Relaxed structures: Si3N4

Hydrostatic pressure was applied to Si3N4. The atoms and the lattice relaxed at each pressure.

Si3N4 (P63/m), at 5 GPa, relaxed in r2SCAN (VASP):
{"group": "P6_3/m", "cell": {"a": 7.555, "c": 2.888}, "sites": [["N", "2d", "1/3", "2/3", 0.75], ["N", "6h", 0.0303, 0.3301, 0.25], ["Si", "6h", 0.1744, 0.4061, 0.75]]}

Si3N4 (P63/m), at 10 GPa, relaxed in r2SCAN (VASP):
{"group": "P6_3/m", "cell": {"a": 7.509, "c": 2.872}, "sites": [["N", "2d", "1/3", "2/3", 0.75], ["N", "6h", 0.0293, 0.3298, 0.25], ["Si", "6h", 0.1734, 0.4061, 0.75]]}

Si3N4 (P63/m), at 15 GPa, relaxed in r2SCAN (VASP):
{"group": "P6_3/m", "cell": {"a": 7.465, "c": 2.858}, "sites": [["N", "2d", "1/3", "2/3", 0.75], ["N", "6h", 0.0284, 0.3296, 0.25], ["Si", "6h", 0.1724, 0.4062, 0.75]]}

Si3N4 (P63/m), at 15 GPa, relaxed in PBEsol (Quantum ESPRESSO):
{"group": "P6_3/m", "cell": {"a": 7.481, "c": 2.863}, "sites": [["N", "2d", "1/3", "2/3", 0.75], ["N", "6h", 0.026, 0.3291, 0.25], ["Si", "6h", 0.1702, 0.4066, 0.75]]}
